Relaxed structures: CsBiSSe

Biaxial strain was applied to CsBiSSe in the (0001) plane. Positive strain is tensile. Indices refer to the conventional cell of the ordered crystal (R3m). The atoms and the rest of the lattice relaxed, so that the only stress is the imposed one.

CsBiSSe (R3m), relaxed in LDA (VASP):
{"group": "R3m", "cell": {"a": 4.183, "c": 24.128}, "sites": [["Bi", "3a", 0, 0, 0.5131], ["Cs", "3a", 0, 0, 0.0065], ["S", "3a", 0, 0, 0.2424], ["Se", "3a", 0, 0, 0.778]]}

CsBiSSe (R3m), relaxed in r2SCAN+SOC (our DFT code):
{"group": "R3m", "cell": {"a": 4.272, "c": 24.774}, "sites": [["Bi", "3a", 0, 0, 0.513], ["Cs", "3a", 0, 0, 0.0063], ["S", "3a", 0, 0, 0.2411], ["Se", "3a", 0, 0, 0.7795]]}

CsBiSSe (R3m), -1.6% biaxial strain in the (0001) plane, relaxed in HSE06 (our DFT code):
{"group": "R3m", "cell": {"a": 4.19, "c": 24.941}, "sites": [["Bi", "3a", 0, 0, 0.4871], ["Cs", "3a", 0, 0, 0.9935], ["S", "3a", 0, 0, 0.7591], ["Se", "3a", 0, 0, 0.2205]]}

CsBiSSe (R3m), -1.6% biaxial strain in the (0001) plane, relaxed in PBEsol (our DFT code):
{"group": "R3m", "cell": {"a": 4.152, "c": 24.648}, "sites": [["Bi", "3a", 0, 0, 0.487], ["Cs", "3a", 0, 0, 0.9935], ["S", "3a", 0, 0, 0.7578], ["Se", "3a", 0, 0, 0.2218]]}

CsBiSSe (R3m), -1.6% biaxial strain in the (0001) plane, relaxed in r2SCAN (our DFT code):
{"group": "R3m", "cell": {"a": 4.194, "c": 25.047}, "sites": [["Bi", "3a", 0, 0, 0.5129], ["Cs", "3a", 0, 0, 0.0066], ["S", "3a", 0, 0, 0.2412], ["Se", "3a", 0, 0, 0.7792]]}

CsBiSSe (R3m), -1.6% biaxial strain in the (0001) plane, relaxed in LDA (VASP):
{"group": "R3m", "cell": {"a": 4.115, "c": 24.442}, "sites": [["Bi", "3a", 0, 0, 0.487], ["Cs", "3a", 0, 0, 0.9934], ["S", "3a", 0, 0, 0.7572], ["Se", "3a", 0, 0, 0.2225]]}

CsBiSSe (R3m), -1.6% biaxial strain in the (0001) plane, relaxed in r2SCAN+SOC (our DFT code):
{"group": "R3m", "cell": {"a": 4.204, "c": 25.063}, "sites": [["Bi", "3a", 0, 0, 0.5129], ["Cs", "3a", 0, 0, 0.0064], ["S", "3a", 0, 0, 0.2415], ["Se", "3a", 0, 0, 0.7791]]}

CsBiSSe (R3m), -0.8% biaxial strain in the (0001) plane, relaxed in HSE06 (our DFT code):
{"group": "R3m", "cell": {"a": 4.224, "c": 24.805}, "sites": [["Bi", "3a", 0, 0, 0.513], ["Cs", "3a", 0, 0, 0.0065], ["S", "3a", 0, 0, 0.2407], ["Se", "3a", 0, 0, 0.7798]]}

CsBiSSe (R3m), -0.8% biaxial strain in the (0001) plane, relaxed in PBEsol (our DFT code):
{"group": "R3m", "cell": {"a": 4.186, "c": 24.502}, "sites": [["Bi", "3a", 0, 0, 0.4869], ["Cs", "3a", 0, 0, 0.9936], ["S", "3a", 0, 0, 0.7581], ["Se", "3a", 0, 0, 0.2215]]}

CsBiSSe (R3m), -0.8% biaxial strain in the (0001) plane, relaxed in r2SCAN (our DFT code):
{"group": "R3m", "cell": {"a": 4.228, "c": 24.907}, "sites": [["Bi", "3a", 0, 0, 0.5129], ["Cs", "3a", 0, 0, 0.0065], ["S", "3a", 0, 0, 0.241], ["Se", "3a", 0, 0, 0.7795]]}

CsBiSSe (R3m), -0.8% biaxial strain in the (0001) plane, relaxed in LDA (VASP):
{"group": "R3m", "cell": {"a": 4.149, "c": 24.287}, "sites": [["Bi", "3a", 0, 0, 0.513], ["Cs", "3a", 0, 0, 0.0065], ["S", "3a", 0, 0, 0.2426], ["Se", "3a", 0, 0, 0.7777]]}

CsBiSSe (R3m), -0.8% biaxial strain in the (0001) plane, relaxed in r2SCAN+SOC (our DFT code):
{"group": "R3m", "cell": {"a": 4.238, "c": 24.92}, "sites": [["Bi", "3a", 0, 0, 0.5129], ["Cs", "3a", 0, 0, 0.0063], ["S", "3a", 0, 0, 0.2413], ["Se", "3a", 0, 0, 0.7793]]}

CsBiSSe (R3m), +0.8% biaxial strain in the (0001) plane, relaxed in HSE06 (our DFT code):
{"group": "R3m", "cell": {"a": 4.292, "c": 24.528}, "sites": [["Bi", "3a", 0, 0, 0.487], ["Cs", "3a", 0, 0, 0.9936], ["S", "3a", 0, 0, 0.7599], ["Se", "3a", 0, 0, 0.2197]]}

CsBiSSe (R3m), +0.8% biaxial strain in the (0001) plane, relaxed in PBEsol (our DFT code):
{"group": "R3m", "cell": {"a": 4.253, "c": 24.205}, "sites": [["Bi", "3a", 0, 0, 0.4869], ["Cs", "3a", 0, 0, 0.9936], ["S", "3a", 0, 0, 0.7586], ["Se", "3a", 0, 0, 0.221]]}

CsBiSSe (R3m), +0.8% biaxial strain in the (0001) plane, relaxed in r2SCAN (our DFT code):
{"group": "R3m", "cell": {"a": 4.297, "c": 24.619}, "sites": [["Bi", "3a", 0, 0, 0.487], ["Cs", "3a", 0, 0, 0.9935], ["S", "3a", 0, 0, 0.7595], ["Se", "3a", 0, 0, 0.2201]]}

CsBiSSe (R3m), +0.8% biaxial strain in the (0001) plane, relaxed in LDA (VASP):
{"group": "R3m", "cell": {"a": 4.216, "c": 23.971}, "sites": [["Bi", "3a", 0, 0, 0.5131], ["Cs", "3a", 0, 0, 0.0064], ["S", "3a", 0, 0, 0.2421], ["Se", "3a", 0, 0, 0.7782]]}

CsBiSSe (R3m), +0.8% biaxial strain in the (0001) plane, relaxed in r2SCAN+SOC (our DFT code):
{"group": "R3m", "cell": {"a": 4.306, "c": 24.628}, "sites": [["Bi", "3a", 0, 0, 0.513], ["Cs", "3a", 0, 0, 0.0063], ["S", "3a", 0, 0, 0.2409], ["Se", "3a", 0, 0, 0.7798]]}

CsBiSSe (R3m), +1.6% biaxial strain in the (0001) plane, relaxed in HSE06 (our DFT code):
{"group": "R3m", "cell": {"a": 4.326, "c": 24.387}, "sites": [["Bi", "3a", 0, 0, 0.5131], ["Cs", "3a", 0, 0, 0.0064], ["S", "3a", 0, 0, 0.2399], ["Se", "3a", 0, 0, 0.7806]]}

CsBiSSe (R3m), +1.6% biaxial strain in the (0001) plane, relaxed in PBEsol (our DFT code):
{"group": "R3m", "cell": {"a": 4.287, "c": 24.053}, "sites": [["Bi", "3a", 0, 0, 0.4868], ["Cs", "3a", 0, 0, 0.9937], ["S", "3a", 0, 0, 0.7588], ["Se", "3a", 0, 0, 0.2208]]}

CsBiSSe (R3m), +1.6% biaxial strain in the (0001) plane, relaxed in r2SCAN (our DFT code):
{"group": "R3m", "cell": {"a": 4.331, "c": 24.471}, "sites": [["Bi", "3a", 0, 0, 0.513], ["Cs", "3a", 0, 0, 0.0064], ["S", "3a", 0, 0, 0.2403], ["Se", "3a", 0, 0, 0.7802]]}

CsBiSSe (R3m), +1.6% biaxial strain in the (0001) plane, relaxed in LDA (VASP):
{"group": "R3m", "cell": {"a": 4.249, "c": 23.808}, "sites": [["Bi", "3a", 0, 0, 0.4868], ["Cs", "3a", 0, 0, 0.9936], ["S", "3a", 0, 0, 0.7581], ["Se", "3a", 0, 0, 0.2216]]}

CsBiSSe (R3m), +1.6% biaxial strain in the (0001) plane, relaxed in r2SCAN+SOC (our DFT code):
{"group": "R3m", "cell": {"a": 4.341, "c": 24.479}, "sites": [["Bi", "3a", 0, 0, 0.487], ["Cs", "3a", 0, 0, 0.9938], ["S", "3a", 0, 0, 0.7593], ["Se", "3a", 0, 0, 0.22]]}

CsBiSSe (R3m), +1.6% biaxial strain in the (0001) plane, other dimensions held, relaxed in HSE06 (our DFT code):
{"group": "R3m", "cell": {"a": 4.326, "c": 24.669}, "sites": [["Bi", "3a", 0, 0, 0.513], ["Cs", "3a", 0, 0, 0.0063], ["S", "3a", 0, 0, 0.2396], ["Se", "3a", 0, 0, 0.781]]}

CsBiSSe (R3m), +1.6% biaxial strain in the (0001) plane, other dimensions held, relaxed in PBEsol (our DFT code):
{"group": "R3m", "cell": {"a": 4.287, "c": 24.353}, "sites": [["Bi", "3a", 0, 0, 0.4869], ["Cs", "3a", 0, 0, 0.9938], ["S", "3a", 0, 0, 0.7591], ["Se", "3a", 0, 0, 0.2204]]}

CsBiSSe (R3m), +1.6% biaxial strain in the (0001) plane, other dimensions held, relaxed in r2SCAN (our DFT code):
{"group": "R3m", "cell": {"a": 4.331, "c": 24.764}, "sites": [["Bi", "3a", 0, 0, 0.513], ["Cs", "3a", 0, 0, 0.0063], ["S", "3a", 0, 0, 0.24], ["Se", "3a", 0, 0, 0.7806]]}

CsBiSSe (R3m), +1.6% biaxial strain in the (0001) plane, other dimensions held, relaxed in LDA (VASP):
{"group": "R3m", "cell": {"a": 4.249, "c": 24.13}, "sites": [["Bi", "3a", 0, 0, 0.4869], ["Cs", "3a", 0, 0, 0.9937], ["S", "3a", 0, 0, 0.7584], ["Se", "3a", 0, 0, 0.2212]]}

CsBiSSe (R3m), +1.6% biaxial strain in the (0001) plane, other dimensions held, relaxed in r2SCAN+SOC (our DFT code):
{"group": "R3m", "cell": {"a": 4.341, "c": 24.775}, "sites": [["Bi", "3a", 0, 0, 0.487], ["Cs", "3a", 0, 0, 0.9939], ["S", "3a", 0, 0, 0.7596], ["Se", "3a", 0, 0, 0.2196]]}
